Ag8In3 (C2/m)

The starting structure is a calculated one from the Alexandria database (agm005536472).

How was it computed?
We optimised the atoms and lattice with plane-wave r2SCAN in our DFT code, keeping the symmetry. For comparison we relaxed it with PBEsol (our DFT code) and the machine-learned potential PET-OMAD-S.

Computing times, on virtual CPUs of a shared AMD EPYC server
Method | k-points | One run
r2SCAN (our DFT code) | 9×9×3 | 2.1 min on 1 CPU
r2SCAN (VASP) | 9×9×3 | not given
PBEsol (our DFT code) | 9×9×3 | 92 s on 1 CPU
r2SCAN+D3(BJ)-ATM+SOC (our DFT code) | 9×9×3 | 84 s on 4 CPUs
OFR2 (VASP) | 9×9×3 | not given
HSE06 (our DFT code) | 9×9×3 | 51 s on 12 CPUs
PET-OMAD-S | n/a | under 1 s on 1 CPU
One run is the wall time to compute the 11-atom cell from scratch, at fixed geometry with those k-points, plus any analysis of its bands, orbitals and charges, which differs between methods.

The density of states is a broadened average over interpolated bands, and can be 20% or more from the value at the Fermi level itself.

Where are the atoms?
{"space_group": "C2/m (No. 12)", "abc_angstrom": [9.365, 4.189, 10.731], "angles": [90, 105.07, 90], "sites": [["Ag", "4i", 0.1786, 0, 0.2718], ["Ag", "4i", 0.7248, 0, 0.0886], ["Ag", "4i", 0.3649, 0, 0.5466], ["Ag", "4i", 0.4532, 0, 0.1818], ["In", "2a", 0, 0, 0], ["In", "4i", 0.0979, 0, 0.6415]]}

What is known of its stability?
At 0 K, PBEsol finds no imaginary vibration at the zone centre.

What does the calculation predict?
Property | r2SCAN | PBEsol | PET-OMAD-S
Formation energy (eV/atom) | −0.047 | −0.065 | −0.055
Volume per atom (Å³) | 18.48 | 17.87 | 17.92
Bulk modulus (GPa) | n/a | 102 | 94
Density of states within 0.4 eV of E_F (states/eV per atom) | 0.26 | 0.27 | n/a
Highest phonon at Γ (cm⁻¹) | n/a | 153 | 153

It has no band gap in r2SCAN. It has none in HSE06 either.